Relaxed structures: Pt4Ni4Ge5Si3

In Pt4Ni4Ge5Si3, one Ni atom in 8 (next to 3 Ge and 3 Si) was replaced by Fe or Co. All runs used one cell of 32 atoms, in which the atoms and the lattice relaxed.

Pt4Ni4Ge5Si3 (Cm), relaxed in r2SCAN:
{"group": "Cm", "cell": {"a": 10.849, "b": 7.113, "c": 5.991, "beta": 90.31}, "sites": [["Ge", "2a", 0.221, 0, 0.5842], ["Ge", "2a", 0.2265, 0.5, 0.5867], ["Ge", "2a", 0.4615, 0, 0.8944], ["Ge", "4b", 0.0268, 0.2362, 0.4145], ["Ni", "2a", 0.1228, 0, 0.1883], ["Ni", "2a", 0.378, 0.5, 0.2971], ["Ni", "4b", 0.375, 0.266, 0.7033], ["Pt", "2a", 0.1295, 0.5, 0.1961], ["Pt", "2a", 0.3683, 0, 0.2911], ["Pt", "4b", 0.1243, 0.2418, 0.8175], ["Si", "2a", 0.4627, 0.5, 0.9348], ["Si", "4b", 0.2887, 0.2614, 0.0784]]}

Pt4Ni4Ge5Si3 (Cm), relaxed in PBEsol:
{"group": "Cm", "cell": {"a": 10.82, "b": 7.098, "c": 5.939, "beta": 90.35}, "sites": [["Ge", "2a", 0.2215, 0, 0.5859], ["Ge", "2a", 0.2246, 0.5, 0.5883], ["Ge", "2a", 0.46, 0, 0.8904], ["Ge", "4b", 0.028, 0.2349, 0.4126], ["Ni", "2a", 0.126, 0, 0.1863], ["Ni", "2a", 0.3778, 0.5, 0.3012], ["Ni", "4b", 0.3739, 0.2667, 0.6997], ["Pt", "2a", 0.1295, 0.5, 0.1938], ["Pt", "2a", 0.3708, 0, 0.294], ["Pt", "4b", 0.123, 0.2413, 0.8196], ["Si", "2a", 0.4623, 0.5, 0.9345], ["Si", "4b", 0.2889, 0.2609, 0.0809]]}

Fe substituting for Ni (next to 3 Ge and 3 Si) in Pt4Ni4Ge5Si3 (Cm), 1 in 8, relaxed in r2SCAN:
32
Lattice="0 7.0974 0 -5.3919 3.5487 5.9674 5.4368 -3.5487 6.0087" pbc="T T T"
Fe 1.335 0 1.772
Pt 1.437 3.549 1.751
Ge -0.266 1.651 2.475
Ge -0.266 5.447 2.475
Ge 2.952 0 3.506
Ge -2.433 3.549 3.503
Ge 3.04 3.549 3.52
Ge -2.385 7.097 3.481
Ni 1.368 1.675 4.212
Ni 1.368 5.423 4.212
Pt 4.109 -1.828 4.911
Pt -1.353 1.711 4.895
Pt 4.109 1.828 4.911
Pt -1.353 5.386 4.895
Ge 0.425 3.549 5.352
Si 0.423 0 5.6
Si -4.968 3.549 5.605
Si 2.315 1.691 6.456
Si -3.123 5.216 6.471
Si 2.315 5.406 6.456
Si -3.123 8.978 6.471
Ni 4.096 3.549 7.128
Ni -1.312 7.097 7.114
Pt 4.054 0 7.191
Pt -1.359 3.549 7.161
Pt 1.448 3.549 7.737
Ni 1.354 0 7.775
Ge -0.262 1.672 8.465
Ge -0.262 5.426 8.465
Ni 1.392 1.67 10.185
Ni 1.392 5.427 10.185
Ge 0.472 3.549 11.352

Fe substituting for Ni (next to 3 Ge and 3 Si) in Pt4Ni4Ge5Si3 (Cm), 1 in 8, relaxed in PBEsol:
32
Lattice="0 7.0785 0 -5.3789 3.5392 5.9152 5.427 -3.5392 5.9591" pbc="T T T"
Fe 1.334 0 1.775
Pt 1.407 3.539 1.759
Ge -0.274 1.636 2.443
Ge -0.274 5.443 2.443
Ge 2.964 0 3.484
Ge -2.409 3.539 3.481
Ge 3.029 3.539 3.503
Ge -2.383 7.078 3.458
Ni 1.378 1.667 4.16
Ni 1.378 5.411 4.16
Pt 4.114 -1.824 4.881
Pt -1.335 1.704 4.863
Pt 4.114 1.824 4.881
Pt -1.335 5.374 4.863
Ge 0.44 3.539 5.285
Si 0.425 0 5.549
Si -4.955 3.539 5.552
Si 2.312 1.691 6.417
Si -3.112 5.208 6.431
Si 2.312 5.388 6.417
Si -3.112 8.949 6.431
Ni -1.344 7.078 7.04
Pt 4.047 0 7.119
Pt -1.353 3.539 7.084
Ni 4.056 3.539 7.051
Ni 1.356 0 7.731
Pt 1.421 3.539 7.688
Ge -0.272 1.658 8.383
Ge -0.272 5.42 8.383
Ni 1.402 1.661 10.08
Ni 1.402 5.417 10.08
Ge 0.491 3.539 11.237

Co substituting for Ni (next to 3 Ge and 3 Si) in Pt4Ni4Ge5Si3 (Cm), 1 in 8, relaxed in r2SCAN:
32
Lattice="0 7.0978 0 -5.4025 3.5489 5.962 5.4445 -3.5489 6.0006" pbc="T T T"
Co 1.339 0 1.775
Pt 1.435 3.549 1.756
Ge -0.275 1.656 2.473
Ge -0.275 5.442 2.473
Ge 2.966 0 3.503
Ge -2.441 3.549 3.503
Ge 3.049 3.549 3.508
Ge -2.385 7.098 3.479
Ni 1.37 1.667 4.199
Ni 1.37 5.431 4.199
Pt 4.104 -1.828 4.905
Pt -1.346 1.712 4.89
Pt 4.104 1.828 4.905
Pt -1.346 5.386 4.89
Ge 0.43 3.549 5.342
Si 0.423 0 5.591
Si -4.987 3.549 5.59
Si 2.314 1.692 6.45
Si 2.314 5.406 6.45
Si -3.123 5.225 6.46
Si -3.123 8.971 6.46
Pt -1.37 3.549 7.148
Ni 4.108 3.549 7.115
Ni -1.312 7.098 7.106
Pt 4.05 0 7.178
Pt 1.449 3.549 7.729
Ni 1.353 0 7.766
Ge -0.263 1.674 8.459
Ge -0.263 5.424 8.459
Ni 1.392 1.667 10.187
Ni 1.392 5.43 10.187
Ge 0.466 3.549 11.343

Co substituting for Ni (next to 3 Ge and 3 Si) in Pt4Ni4Ge5Si3 (Cm), 1 in 8, relaxed in PBEsol:
32
Lattice="0 7.0808 0 -5.3884 3.5404 5.9086 5.4336 -3.5404 5.9499" pbc="T T T"
Co 1.338 0 1.778
Pt 1.405 3.54 1.759
Ge -0.282 1.641 2.44
Ge -0.282 5.44 2.44
Ge 2.978 0 3.482
Ge -2.414 3.54 3.48
Ge 3.035 3.54 3.49
Ge -2.382 7.081 3.457
Ni 1.379 1.659 4.145
Ni 1.379 5.422 4.145
Pt 4.109 -1.826 4.874
Pt -1.327 1.706 4.858
Pt 4.109 1.826 4.874
Pt -1.327 5.375 4.858
Ge 0.446 3.54 5.274
Si 0.426 0 5.541
Si -4.973 3.54 5.537
Si 2.31 1.691 6.41
Si -3.113 5.217 6.418
Si 2.31 5.389 6.41
Si -3.113 8.945 6.418
Ni 4.063 3.54 7.04
Ni -1.343 7.081 7.031
Pt 4.043 0 7.103
Pt -1.363 3.54 7.071
Ni 1.355 0 7.722
Pt 1.421 3.54 7.68
Ge -0.272 1.66 8.375
Ge -0.272 5.42 8.375
Ni 1.403 1.658 10.078
Ni 1.403 5.422 10.078
Ge 0.484 3.54 11.222
